Relaxed structures: VCoSi

In VCoSi, every V atom was replaced by Ge or Ru. Each began in the structure of VCoSi, and the atoms and the lattice relaxed within its symmetry.

VCoSi (F-43m), relaxed in PBEsol (VASP):
{"group": "F-43m", "cell": {"a": 5.362}, "sites": [["Co", "4a", 0, 0, 0], ["Si", "4d", 0.25, 0.25, 0.75], ["V", "4c", 0.25, 0.25, 0.25]]}

VCoSi (F-43m), relaxed in LDA (GPAW):
{"group": "F-43m", "cell": {"a": 5.324}, "sites": [["Co", "4a", 0, 0, 0], ["Si", "4d", 0.25, 0.25, 0.75], ["V", "4c", 0.25, 0.25, 0.25]]}

VCoSi (F-43m), relaxed in vdW-DF-cx (SIESTA):
{"group": "F-43m", "cell": {"a": 5.396}, "sites": [["Co", "4a", 0, 0, 0], ["Si", "4d", 0.25, 0.25, 0.75], ["V", "4c", 0.25, 0.25, 0.25]]}

GeCoSi (F-43m), relaxed in LDA (GPAW):
{"group": "F-43m", "cell": {"a": 5.415}, "sites": [["Co", "4a", 0, 0, 0], ["Ge", "4c", 0.25, 0.25, 0.25], ["Si", "4d", 0.25, 0.25, 0.75]]}

GeCoSi (F-43m), relaxed in vdW-DF-cx (SIESTA):
{"group": "F-43m", "cell": {"a": 5.51}, "sites": [["Co", "4a", 0, 0, 0], ["Ge", "4c", 0.25, 0.25, 0.25], ["Si", "4d", 0.25, 0.25, 0.75]]}

RuCoSi (F-43m), spin-polarized, relaxed in LDA (GPAW):
{"group": "F-43m", "cell": {"a": 5.399}, "sites": [["Co", "4a", 0, 0, 0], ["Ru", "4c", 0.25, 0.25, 0.25], ["Si", "4d", 0.25, 0.25, 0.75]]}

RuCoSi (F-43m), spin-polarized, relaxed in vdW-DF-cx (SIESTA):
{"group": "F-43m", "cell": {"a": 5.473}, "sites": [["Co", "4a", 0, 0, 0], ["Ru", "4c", 0.25, 0.25, 0.25], ["Si", "4d", 0.25, 0.25, 0.75]]}
